Relaxed structures: Mo2Ru5

Films of Mo2Ru5 with (11-20) faces were cut to different thicknesses. Each has the bulk's composition, and bare surfaces. Indices refer to the conventional cell of the ordered crystal (R-3m). On the cubic axes of the simpler crystal in which Mo and Ru aren't told apart, (11-20) is of the type {110}. The in-plane lattice was held at the bulk's, and all atoms relaxed.

The (11-20) surface of Mo2Ru5 (R-3m), 4.0 Å film, relaxed in r2SCAN:
21
Lattice="15.6311 -0.0023 0 -0.4703 4.6757 0 0 0 15.6982" pbc="T T F"
Ru 7.816 -0.001 6.641
Ru 14.412 0.649 6.635
Ru 5.494 1.311 6.625
Ru 9.667 3.362 6.625
Ru 0.749 4.024 6.635
Mo 12.103 2.027 6.657
Mo 3.057 2.646 6.657
Mo 3.356 0.283 7.849
Ru 9.858 1.079 7.849
Ru 0.932 1.788 7.849
Ru 7.58 2.337 7.849
Ru 14.229 2.885 7.849
Ru 5.303 3.595 7.849
Mo 11.805 4.39 7.849
Mo 12.103 2.027 9.042
Mo 3.057 2.646 9.042
Ru 7.816 -0.001 9.057
Ru 14.412 0.649 9.063
Ru 5.494 1.311 9.073
Ru 9.667 3.362 9.073
Ru 0.749 4.024 9.063

The (11-20) surface of Mo2Ru5 (R-3m), 4.0 Å film, relaxed in PBEsol:
21
Lattice="15.5609 -0.0011 0 -0.4678 4.6514 0 0 0 15.6982" pbc="T T F"
Ru 7.78 -0.001 6.641
Ru 14.362 0.653 6.637
Ru 5.467 1.31 6.629
Ru 9.626 3.34 6.629
Ru 0.731 3.997 6.637
Mo 12.039 2.004 6.653
Mo 3.054 2.646 6.653
Mo 3.333 0.307 7.849
Ru 9.823 1.063 7.849
Ru 0.925 1.757 7.849
Ru 7.547 2.325 7.849
Ru 14.168 2.893 7.849
Ru 5.271 3.587 7.849
Mo 11.76 4.344 7.849
Mo 12.039 2.004 9.045
Mo 3.054 2.646 9.045
Ru 7.78 -0.001 9.057
Ru 14.362 0.653 9.061
Ru 5.467 1.31 9.069
Ru 9.626 3.34 9.069
Ru 0.731 3.997 9.061

The (11-20) surface of Mo2Ru5 (R-3m), 5.4 Å film, relaxed in r2SCAN:
28
Lattice="15.6311 -0.0023 0 -0.4703 4.6757 0 0 0 17.0473" pbc="T T F"
Ru 7.816 -0.001 6.705
Ru 14.49 0.697 6.682
Ru 5.562 1.291 6.732
Mo 12.053 2.005 6.657
Mo 3.108 2.669 6.657
Ru 9.598 3.382 6.732
Ru 0.67 3.977 6.682
Ru 9.968 1.024 7.737
Ru 5.193 3.649 7.737
Mo 3.268 0.322 7.78
Ru 0.981 1.661 7.78
Ru 7.58 2.337 7.77
Ru 14.179 3.012 7.78
Mo 11.893 4.352 7.78
Ru 7.816 -0.001 9.277
Ru 14.415 0.675 9.267
Ru 5.428 1.311 9.311
Mo 12.128 2.014 9.267
Mo 3.033 2.659 9.267
Ru 9.733 3.362 9.311
Ru 0.746 3.999 9.267
Ru 9.834 1.044 10.316
Ru 7.58 2.337 10.343
Ru 5.327 3.629 10.316
Mo 3.343 0.331 10.39
Ru 0.906 1.639 10.365
Ru 14.255 3.034 10.365
Mo 11.818 4.342 10.39

The (11-20) surface of Mo2Ru5 (R-3m), 5.4 Å film, relaxed in PBEsol:
28
Lattice="15.5609 -0.0011 0 -0.4678 4.6514 0 0 0 17.0473" pbc="T T F"
Ru 7.78 -0.001 6.705
Ru 14.425 0.696 6.688
Ru 5.528 1.291 6.73
Mo 11.997 1.997 6.655
Mo 3.096 2.653 6.655
Ru 9.565 3.36 6.73
Ru 0.668 3.955 6.688
Ru 9.916 1.022 7.749
Ru 5.177 3.629 7.749
Mo 3.263 0.319 7.788
Ru 0.976 1.654 7.788
Ru 7.547 2.325 7.783
Ru 14.117 2.996 7.788
Mo 11.83 4.332 7.788
Ru 7.78 -0.001 9.264
Ru 14.351 0.67 9.26
Ru 5.411 1.303 9.299
Mo 12.064 2.006 9.259
Mo 3.029 2.644 9.259
Ru 9.682 3.347 9.299
Ru 0.742 3.98 9.26
Ru 9.799 1.034 10.317
Ru 7.547 2.325 10.343
Ru 5.294 3.616 10.317
Mo 3.33 0.327 10.393
Ru 0.902 1.629 10.359
Ru 14.191 3.021 10.359
Mo 11.763 4.323 10.393

The (11-20) surface of Mo2Ru5 (R-3m), 6.7 Å film, relaxed in r2SCAN:
35
Lattice="15.6311 -0.0023 0 -0.4703 4.6757 0 0 0 18.3964" pbc="T T F"
Mo 12.068 1.987 6.572
Mo 3.092 2.687 6.572
Ru 7.816 -0.001 6.704
Ru 14.469 0.648 6.677
Ru 5.497 1.288 6.675
Ru 9.664 3.385 6.675
Ru 0.691 4.026 6.677
Mo 3.326 0.331 7.725
Mo 11.834 4.342 7.725
Ru 9.923 1.091 7.775
Ru 0.964 1.75 7.763
Ru 7.58 2.337 7.816
Ru 14.197 2.923 7.763
Ru 5.238 3.583 7.775
Ru 7.816 -0.001 9.198
Ru 14.339 0.698 9.198
Ru 5.466 1.323 9.198
Mo 12.107 2.016 9.198
Mo 3.054 2.657 9.198
Ru 9.695 3.35 9.198
Ru 0.822 3.975 9.198
Ru 9.923 1.091 10.621
Ru 0.964 1.75 10.633
Ru 7.58 2.337 10.581
Ru 14.197 2.923 10.633
Ru 5.238 3.583 10.621
Mo 3.326 0.331 10.671
Mo 11.834 4.342 10.671
Ru 7.816 -0.001 11.693
Ru 14.469 0.648 11.72
Ru 5.497 1.288 11.721
Ru 9.664 3.385 11.721
Ru 0.691 4.026 11.72
Mo 12.068 1.987 11.824
Mo 3.092 2.687 11.824

The (11-20) surface of Mo2Ru5 (R-3m), 6.7 Å film, relaxed in PBEsol:
35
Lattice="15.5609 -0.0011 0 -0.4678 4.6514 0 0 0 18.3964" pbc="T T F"
Mo 12.016 1.974 6.584
Mo 3.077 2.676 6.584
Ru 7.78 -0.001 6.707
Ru 14.402 0.649 6.682
Ru 5.471 1.289 6.681
Ru 9.622 3.362 6.681
Ru 0.691 4.002 6.682
Mo 3.31 0.331 7.737
Mo 11.783 4.32 7.737
Ru 9.88 1.073 7.795
Ru 0.957 1.733 7.779
Ru 7.547 2.325 7.828
Ru 14.136 2.918 7.779
Ru 5.213 3.577 7.795
Ru 7.78 -0.001 9.198
Ru 14.291 0.694 9.198
Ru 5.441 1.315 9.198
Mo 12.048 2.007 9.198
Mo 3.045 2.643 9.198
Ru 9.652 3.335 9.198
Ru 0.802 3.957 9.198
Ru 9.88 1.073 10.602
Ru 0.957 1.733 10.617
Ru 7.547 2.325 10.569
Ru 14.136 2.918 10.617
Ru 5.213 3.577 10.602
Mo 3.31 0.331 10.659
Mo 11.783 4.32 10.659
Ru 7.78 -0.001 11.69
Ru 14.402 0.649 11.714
Ru 5.471 1.289 11.715
Ru 9.622 3.362 11.715
Ru 0.691 4.002 11.714
Mo 12.016 1.974 11.813
Mo 3.077 2.676 11.813
